Relaxed structures: Hf3ZrC2N2

Films of Hf3ZrC2N2 with (010) faces were cut to different thicknesses. Each has the bulk's composition, and bare surfaces. Indices refer to the conventional cell of the ordered crystal (C2/m). The in-plane lattice was held at the bulk's, and all atoms relaxed.

The (010) surface of Hf3ZrC2N2 (C2/m), 4.9 Å film, relaxed in r2SCAN:
24
Lattice="5.6371 -0.0009 0 -1.8873 10.6284 0 0 0 16.2349" pbc="T T F"
C 2.845 3.958 6.492
C 0.905 6.669 6.492
Zr 2.819 0 6.599
N 4.74 1.329 6.615
Hf 0.845 2.657 6.608
Hf -0.944 5.314 6.597
Hf 2.905 7.971 6.608
N -0.991 9.298 6.615
Hf 0 0 8.117
C 1.841 1.35 8.117
Hf 3.713 2.664 8.117
N -0.033 3.982 8.117
Zr 1.875 5.314 8.117
N 3.783 6.646 8.117
Hf 0.037 7.963 8.117
C 1.909 9.278 8.117
Zr 2.819 0 9.636
N 4.74 1.329 9.619
Hf 0.845 2.657 9.627
Hf -0.944 5.314 9.638
Hf 2.905 7.971 9.627
N -0.991 9.298 9.619
C 2.845 3.958 9.743
C 0.905 6.669 9.743

The (010) surface of Hf3ZrC2N2 (C2/m), 4.9 Å film, relaxed in PBEsol:
24
Lattice="5.5982 0.0002 0 -1.8722 10.5575 0 0 0 16.2349" pbc="T T F"
C 2.819 3.933 6.493
C 0.907 6.625 6.493
Zr 2.799 0 6.604
N 4.697 1.319 6.61
Hf 0.838 2.638 6.616
Hf -0.936 5.279 6.612
Hf 2.888 7.919 6.616
N -0.971 9.238 6.61
Hf 0 0 8.117
C 1.831 1.336 8.117
Hf 3.691 2.639 8.117
N -0.031 3.956 8.117
Zr 1.863 5.279 8.117
N 3.757 6.602 8.117
Hf 0.036 7.919 8.117
C 1.895 9.221 8.117
Zr 2.799 0 9.631
N 4.697 1.319 9.625
Hf 0.838 2.638 9.619
Hf -0.936 5.279 9.623
Hf 2.888 7.919 9.619
N -0.971 9.238 9.625
C 2.819 3.933 9.742
C 0.907 6.625 9.742

The (010) surface of Hf3ZrC2N2 (C2/m), 6.5 Å film, relaxed in r2SCAN:
32
Lattice="5.6371 -0.0009 0 -1.8873 10.6284 0 0 0 17.8524" pbc="T T F"
C 2.837 3.929 6.497
C 0.913 6.699 6.497
Zr 2.819 0 6.64
Hf -0.944 5.314 6.604
N 4.746 1.3 6.671
Hf 0.895 2.644 6.653
Hf 2.855 7.984 6.653
N -0.996 9.327 6.671
Hf 3.73 2.668 7.992
N -0.019 3.974 7.991
Zr 1.875 5.314 7.958
N 3.769 6.654 7.991
Hf 0.02 7.959 7.992
Hf 0 0 8.061
C 1.862 1.335 8.064
C 1.888 9.293 8.064
C 2.831 3.979 9.788
Hf -0.944 5.314 9.791
C 0.918 6.649 9.788
Zr 2.819 0 9.894
N 4.713 1.339 9.861
Hf 0.964 2.645 9.86
Hf 2.786 7.983 9.86
N -0.963 9.288 9.861
Hf 0 0 11.248
Hf 3.798 2.669 11.199
N -0.052 4.013 11.182
Zr 1.875 5.314 11.212
N 3.802 6.615 11.182
Hf -0.048 7.958 11.199
C 1.857 1.385 11.355
C 1.893 9.243 11.355

The (010) surface of Hf3ZrC2N2 (C2/m), 6.5 Å film, relaxed in PBEsol:
32
Lattice="5.5982 0.0002 0 -1.8722 10.5575 0 0 0 17.8524" pbc="T T F"
C 2.815 3.905 6.51
C 0.911 6.653 6.51
Hf -0.936 5.279 6.63
Zr 2.799 0 6.65
N 4.707 1.289 6.661
Hf 0.886 2.626 6.666
Hf 2.84 7.932 6.666
N -0.98 9.269 6.661
Hf 3.714 2.644 8.015
N -0.012 3.943 8.022
Zr 1.863 5.279 7.98
N 3.738 6.614 8.022
Hf 0.012 7.914 8.015
Hf 0 0 8.074
C 1.854 1.322 8.078
C 1.872 9.236 8.078
N 4.674 1.336 9.831
Hf 0.948 2.635 9.837
C 2.808 3.957 9.775
Hf -0.936 5.279 9.778
C 0.918 6.601 9.775
Hf 2.778 7.922 9.837
N -0.948 9.222 9.831
Zr 2.799 0 9.872
Hf 0 0 11.222
Hf 3.777 2.653 11.187
N -0.044 3.99 11.191
Zr 1.863 5.279 11.202
N 3.77 6.568 11.191
Hf -0.051 7.904 11.187
C 1.847 1.374 11.342
C 1.879 9.184 11.342

The (010) surface of Hf3ZrC2N2 (C2/m), 8.1 Å film, relaxed in r2SCAN:
40
Lattice="5.6371 -0.0009 0 -1.8873 10.6284 0 0 0 19.4698" pbc="T T F"
C 2.838 3.939 6.494
C 0.912 6.688 6.494
Zr 2.819 0 6.602
Hf 0.894 2.675 6.631
Hf -0.944 5.314 6.622
Hf 2.856 7.952 6.631
N 4.734 1.31 6.658
N -0.984 9.317 6.658
C 1.856 1.344 8.044
Hf 3.729 2.671 8.049
Zr 1.875 5.314 8.033
Hf 0.021 7.956 8.049
C 1.893 9.283 8.044
Hf 0 0 8.053
N -0.023 3.978 8.055
N 3.773 6.65 8.055
Zr 2.819 0 9.735
N 4.718 1.335 9.735
Hf 0.942 2.663 9.735
C 2.833 3.976 9.735
Hf -0.944 5.314 9.735
C 0.917 6.651 9.735
Hf 2.807 7.965 9.735
N -0.969 9.293 9.735
Hf 0 0 11.417
C 1.856 1.344 11.426
Hf 3.729 2.671 11.42
N -0.023 3.978 11.415
Zr 1.875 5.314 11.437
N 3.773 6.65 11.415
Hf 0.021 7.956 11.42
C 1.893 9.283 11.426
N 4.734 1.31 12.812
Hf 0.894 2.675 12.839
Hf -0.944 5.314 12.847
Hf 2.856 7.952 12.839
N -0.984 9.317 12.812
Zr 2.819 0 12.867
C 2.838 3.939 12.976
C 0.912 6.688 12.976

The (010) surface of Hf3ZrC2N2 (C2/m), 8.1 Å film, relaxed in PBEsol:
40
Lattice="5.5982 0.0002 0 -1.8722 10.5575 0 0 0 19.4698" pbc="T T F"
C 2.815 3.916 6.504
C 0.911 6.641 6.504
Zr 2.799 0 6.621
Hf 0.88 2.655 6.649
Hf -0.936 5.279 6.643
Hf 2.846 7.903 6.649
N 4.695 1.301 6.662
N -0.969 9.257 6.662
Hf 0 0 8.071
C 1.843 1.335 8.061
Hf 3.704 2.65 8.069
N -0.022 3.954 8.071
Zr 1.863 5.279 8.051
N 3.748 6.603 8.071
Hf 0.022 7.907 8.069
C 1.883 9.223 8.061
Zr 2.799 0 9.735
N 4.678 1.331 9.735
Hf 0.926 2.648 9.735
C 2.809 3.955 9.735
Hf -0.936 5.279 9.735
C 0.917 6.603 9.735
Hf 2.8 7.91 9.735
N -0.952 9.227 9.735
Hf 0 0 11.399
C 1.843 1.335 11.409
Hf 3.704 2.65 11.401
N -0.022 3.954 11.399
Zr 1.863 5.279 11.419
N 3.748 6.603 11.399
Hf 0.022 7.907 11.401
C 1.883 9.223 11.409
Zr 2.799 0 12.849
N 4.695 1.301 12.808
Hf 0.88 2.655 12.82
Hf -0.936 5.279 12.827
Hf 2.846 7.903 12.82
N -0.969 9.257 12.808
C 2.815 3.916 12.965
C 0.911 6.641 12.965
